Relaxed structures: Pb3S2Se

Films of Pb3S2Se with (010) faces were cut to different thicknesses. Each has the bulk's composition, and bare surfaces. The in-plane lattice was held at the bulk's, and all atoms relaxed.

Pb3S2Se (P21/m), relaxed in r2SCAN:
{"group": "P2_1/m", "cell": {"a": 6.058, "b": 6.057, "c": 9.538, "beta": 108.52}, "sites": [["Pb", "2e", 0.0823, 0.75, 0.1647], ["Pb", "2e", 0.2459, 0.25, 0.4917], ["Pb", "2e", 0.4124, 0.75, 0.8248], ["S", "2e", 0.0829, 0.25, 0.1657], ["S", "2e", 0.2487, 0.75, 0.4973], ["Se", "2e", 0.4163, 0.25, 0.8326]]}

Pb3S2Se (started in P21/m), relaxed in PBEsol (doubtful: it relaxed to a cell whose proportions differ from the given one's by over 8%):
{"group": "Cmcm", "cell": {"a": 5.986, "b": 17.866, "c": 5.986}, "sites": [["Pb", "4c", 0, 0.0823, 0.75], ["Pb", "4c", 0, 0.246, 0.25], ["Pb", "4c", 0, 0.4123, 0.75], ["S", "4c", 0, 0.0828, 0.25], ["S", "4c", 0, 0.2483, 0.75], ["Se", "4c", 0, 0.4166, 0.25]]}

Pb3S2Se (started in P21/m), relaxed in HSE06:
{"group": "Cmcm", "cell": {"a": 6.052, "b": 18.069, "c": 6.051}, "sites": [["Pb", "4c", 0, 0.0823, 0.75], ["Pb", "4c", 0, 0.2459, 0.25], ["Pb", "4c", 0, 0.4123, 0.75], ["S", "4c", 0, 0.0829, 0.25], ["S", "4c", 0, 0.2487, 0.75], ["Se", "4c", 0, 0.4163, 0.25]]}

The (010) surface of Pb3S2Se (P21/m), 6.0 Å film, relaxed in r2SCAN:
12
Lattice="6.0579 0 0 -3.0289 9.0446 0 0 0 15.9928" pbc="T T F"
Pb 3.029 1.579 6.58
Pb 0 4.446 6.577
Se 0 7.534 6.641
Pb 3.029 7.555 6.55
S 0 1.493 6.776
S 3.029 4.542 6.763
S 0 4.503 9.229
S 3.029 7.551 9.217
Pb 0 1.489 9.442
Se 3.029 1.511 9.352
Pb 3.029 4.599 9.416
Pb 0 7.466 9.412

The (010) surface of Pb3S2Se (P21/m), 6.0 Å film, relaxed in PBEsol:
12
Lattice="5.9862 -0.001 0 -2.9946 8.9341 0 0 0 15.9928" pbc="T T F"
Pb 2.993 1.556 6.618
Pb -0.001 4.392 6.603
Se -0.001 7.441 6.601
Pb 2.992 7.459 6.58
S 0 1.472 6.746
S 2.992 4.49 6.735
S 2.992 7.462 9.247
S -0.001 4.443 9.258
Pb 0 1.474 9.413
Se 2.993 1.492 9.392
Pb 2.992 4.541 9.39
Pb -0.001 7.377 9.375

The (010) surface of Pb3S2Se (P21/m), 6.0 Å film, relaxed in HSE06:
12
Lattice="6.0515 0 0 -3.0257 9.0366 0 0 0 15.9928" pbc="T T F"
Pb 3.026 1.577 6.599
Pb 0 4.443 6.591
Se 0 7.528 6.626
Pb 3.026 7.549 6.567
S 0 1.493 6.767
S 3.026 4.536 6.756
S 0 4.501 9.237
S 3.026 7.544 9.226
Pb 0 1.488 9.426
Se 3.026 1.509 9.367
Pb 3.026 4.594 9.402
Pb 0 7.46 9.394

The (010) surface of Pb3S2Se (P21/m), 9.0 Å film, relaxed in r2SCAN (doubtful: the cells may differ in a second way, such as a distortion that only some of them made, so their differences needn't come from the stated change):
18
Lattice="6.0579 -0.0001 0 -3.0291 9.0447 0 0 0 18.9855" pbc="T T F"
Pb 3.176 1.627 6.527
Se -0.075 7.469 6.488
S -0.145 1.427 6.6
Pb 0.166 4.522 6.622
S 2.893 4.463 6.612
Pb 3.069 7.638 6.624
Pb -0.004 1.521 9.493
Se 2.993 1.499 9.493
S 0 4.496 9.493
Pb 3.077 4.584 9.493
Pb 0.019 7.502 9.493
S 3.003 7.548 9.493
S -0.145 1.427 12.386
Pb 0.166 4.522 12.364
S 2.893 4.463 12.374
Pb 3.069 7.638 12.361
Pb 3.176 1.627 12.458
Se -0.075 7.469 12.498

The (010) surface of Pb3S2Se (P21/m), 9.0 Å film, relaxed in PBEsol (doubtful: the cells may differ in a second way, such as a distortion that only some of them made, so their differences needn't come from the stated change):
18
Lattice="5.9862 -0.001 0 -2.9946 8.9341 0 0 0 18.9855" pbc="T T F"
Se -0.066 7.411 6.513
S -0.114 1.44 6.623
Pb 3.124 1.582 6.561
S 2.885 4.448 6.633
Pb 0.138 4.436 6.658
Pb 3.018 7.504 6.658
Pb -0.007 1.489 9.493
Se 2.958 1.484 9.493
S -0.001 4.441 9.493
Pb 3.034 4.522 9.493
Pb 0.009 7.401 9.493
S 2.963 7.457 9.493
Pb 0.138 4.436 12.327
Pb 3.018 7.504 12.327
S -0.114 1.44 12.362
Pb 3.124 1.582 12.425
S 2.885 4.448 12.353
Se -0.066 7.411 12.473

The (010) surface of Pb3S2Se (P21/m), 9.0 Å film, relaxed in HSE06 (doubtful: the cells may differ in a second way, such as a distortion that only some of them made, so their differences needn't come from the stated change):
18
Lattice="6.0515 -0.0003 0 -3.0261 9.0368 0 0 0 18.9855" pbc="T T F"
Pb 3.177 1.628 6.531
Se -0.069 7.458 6.487
S -0.15 1.42 6.601
S 2.886 4.449 6.614
Pb 0.175 4.527 6.625
Pb 3.062 7.644 6.63
Pb -0.008 1.52 9.493
Se 2.99 1.496 9.493
S 0.003 4.493 9.493
Pb 3.067 4.576 9.493
Pb 0.016 7.492 9.493
S 3 7.543 9.493
S -0.15 1.42 12.385
S 2.886 4.449 12.372
Pb 0.175 4.527 12.36
Pb 3.062 7.644 12.356
Pb 3.177 1.628 12.454
Se -0.069 7.458 12.498

The (010) surface of Pb3S2Se (P21/m), 12.0 Å film, relaxed in r2SCAN:
24
Lattice="6.0579 -0.0001 0 -3.0291 9.0447 0 0 0 21.9783" pbc="T T F"
Se 0.007 7.562 6.449
Pb 3.023 1.591 6.476
Pb -0.005 4.466 6.5
Pb 3.032 7.57 6.472
S 0.012 1.515 6.631
S 3.041 4.56 6.635
S 0.01 4.528 9.194
S 3.036 7.576 9.186
Se 3.038 1.53 9.294
Pb 3.031 4.614 9.337
Pb 0.003 7.485 9.293
Pb 0.005 1.504 9.351
Pb -0.002 4.431 12.642
Pb 3.023 7.541 12.627
Pb 3.026 1.559 12.685
Se -0.009 7.515 12.684
S -0.007 1.469 12.792
S 3.019 4.517 12.784
S -0.012 4.484 15.343
S 3.017 7.53 15.347
Pb -0.004 1.475 15.506
Se 3.022 1.483 15.529
Pb 3.033 4.578 15.478
Pb 0.005 7.454 15.502

The (010) surface of Pb3S2Se (P21/m), 12.0 Å film, relaxed in PBEsol:
24
Lattice="5.9862 -0.001 0 -2.9946 8.9341 0 0 0 21.9783" pbc="T T F"
Se 0.001 7.46 6.487
Pb 2.995 1.568 6.572
Pb 0.002 4.408 6.613
Pb 2.994 7.471 6.591
S 0.002 1.486 6.681
S 2.994 4.499 6.688
S 0.001 4.46 9.322
Pb 0 7.392 9.35
S 2.994 7.476 9.318
Pb 0.002 1.484 9.422
Se 2.995 1.501 9.399
Pb 2.994 4.547 9.411
Pb 2.991 1.541 12.628
Pb -0.002 4.386 12.567
Se -0.003 7.432 12.579
Pb 2.99 7.449 12.557
S -0.002 1.457 12.66
S 2.99 4.473 12.656
S -0.002 4.434 15.29
S 2.99 7.447 15.298
Pb -0.002 1.462 15.387
Pb 2.99 4.526 15.365
Pb -0.004 7.365 15.407
Se 2.991 1.473 15.491

The (010) surface of Pb3S2Se (P21/m), 12.0 Å film, relaxed in HSE06:
24
Lattice="6.0515 -0.0003 0 -3.0261 9.0368 0 0 0 21.9783" pbc="T T F"
Se 0.036 7.556 6.435
Pb 2.935 1.581 6.464
Pb -0.078 4.47 6.484
Pb 3.026 7.56 6.47
S 0.091 1.512 6.613
S 3.117 4.561 6.618
S 0.081 4.526 9.166
S 3.078 7.571 9.17
Pb 0.02 1.504 9.319
Se 3.083 1.529 9.277
Pb 3.001 4.605 9.305
Pb -0.015 7.48 9.271
Pb 3.04 1.556 12.707
Pb 0.025 4.431 12.673
Se -0.057 7.508 12.702
Pb 3.005 7.533 12.66
S -0.053 1.466 12.808
S 2.944 4.511 12.812
S -0.092 4.476 15.36
S 2.934 7.524 15.365
Pb -0.001 1.477 15.508
Se 2.989 1.48 15.543
Pb 3.104 4.566 15.494
Pb 0.09 7.455 15.514
